Relaxed structures: W2AlN

Films of W2AlN with (10-10) faces were cut to different thicknesses. Each has the bulk's composition, and bare surfaces. Indices refer to the conventional cell of the ordered crystal (P63/mmc). The in-plane lattice was held at the bulk's, and all atoms relaxed.

W2AlN (P63/mmc), relaxed in PBE:
{"group": "P6_3/mmc", "cell": {"a": 2.836, "c": 14.891}, "sites": [["Al", "2d", "1/3", "2/3", 0.75], ["N", "2a", 0, 0, 0], ["W", "4f", "1/3", "2/3", 0.0976]]}

The (10-10) surface of W2AlN (P63/mmc), 4.9 Å film, relaxed in PBE:
16
Lattice="2.836 0 0 0 14.891 0 0 0 17.0925" pbc="T T F"
Al 0 11.168 6.009
N 1.418 7.518 6.692
N 1.418 14.818 6.692
W 0 1.282 7.294
W 0 6.163 7.294
W 0 8.86 7.48
W 0 13.477 7.48
Al 1.418 11.168 8.525
Al 0 3.723 8.567
W 1.418 1.414 9.613
W 1.418 6.031 9.613
W 1.418 8.728 9.799
W 1.418 13.609 9.799
N 0 0.073 10.401
N 0 7.373 10.401
Al 1.418 3.723 11.084

The (10-10) surface of W2AlN (P63/mmc), 7.4 Å film, relaxed in PBE:
24
Lattice="2.836 0 0 0 14.891 0 0 0 19.548" pbc="T T F"
Al 0 11.168 6.566
W 0 1.409 6.819
W 0 6.037 6.819
N 1.418 7.507 7.139
N 1.418 14.829 7.139
W 0 8.899 7.984
W 0 13.437 7.984
Al 0 3.723 8.059
Al 1.418 11.168 8.927
W 1.418 1.406 9.074
W 1.418 6.039 9.074
N 0 0 9.774
N 0 7.445 9.774
W 1.418 8.852 10.474
W 1.418 13.485 10.474
Al 1.418 3.723 10.621
Al 0 11.168 11.489
W 0 1.454 11.564
W 0 5.992 11.564
N 1.418 0.062 12.409
N 1.418 7.384 12.409
W 0 8.854 12.729
W 0 13.482 12.729
Al 0 3.723 12.982

The (10-10) surface of W2AlN (P63/mmc), 9.8 Å film, relaxed in PBE:
32
Lattice="2.836 0 0 0 14.891 0 0 0 22.0035" pbc="T T F"
Al 0 11.168 6.08
N 1.418 7.726 6.602
N 1.418 14.611 6.602
W 0 1.178 6.98
W 0 6.267 6.98
W 0 8.915 7.549
W 0 13.422 7.549
Al 0 3.723 7.997
Al 1.418 11.168 8.499
W 1.418 1.587 9.245
W 1.418 5.859 9.245
N 0 0.34 10.093
N 0 7.106 10.093
W 1.418 8.776 10.055
W 1.418 13.561 10.055
Al 1.418 3.723 10.962
Al 0 11.168 11.041
W 0 1.33 11.949
W 0 6.115 11.949
N 1.418 7.785 11.911
N 1.418 14.551 11.911
W 0 9.032 12.759
W 0 13.304 12.759
Al 0 3.723 13.505
Al 1.418 11.168 14.006
W 1.418 1.469 14.454
W 1.418 5.976 14.454
W 1.418 8.624 15.024
W 1.418 13.713 15.024
N 0 0.28 15.402
N 0 7.165 15.402
Al 1.418 3.723 15.923

The (10-10) surface of W2AlN (P63/mmc), 12.3 Å film, relaxed in PBE:
40
Lattice="2.836 0 0 0 14.891 0 0 0 24.459" pbc="T T F"
Al 0 11.168 6.141
N 1.418 7.775 6.602
N 1.418 14.561 6.602
W 0 1.155 6.908
W 0 6.291 6.908
W 0 8.914 7.621
W 0 13.423 7.621
Al 0 3.723 7.907
Al 1.418 11.168 8.561
W 1.418 1.517 9.164
W 1.418 5.928 9.164
N 0 0.312 10.111
N 0 7.133 10.111
W 1.418 8.746 10.127
W 1.418 13.591 10.127
Al 1.418 3.723 10.755
Al 0 11.168 11.008
W 0 1.537 11.767
W 0 5.908 11.767
N 1.418 0 12.23
N 1.418 7.445 12.23
W 0 8.983 12.692
W 0 13.354 12.692
Al 0 3.723 13.451
Al 1.418 11.168 13.704
W 1.418 1.3 14.332
W 1.418 6.145 14.332
N 0 7.758 14.348
N 0 14.579 14.348
W 1.418 8.963 15.295
W 1.418 13.374 15.295
Al 1.418 3.723 15.898
Al 0 11.168 16.552
W 0 1.468 16.838
W 0 5.977 16.838
W 0 8.6 17.551
W 0 13.736 17.551
N 1.418 0.33 17.857
N 1.418 7.116 17.857
Al 0 3.723 18.318
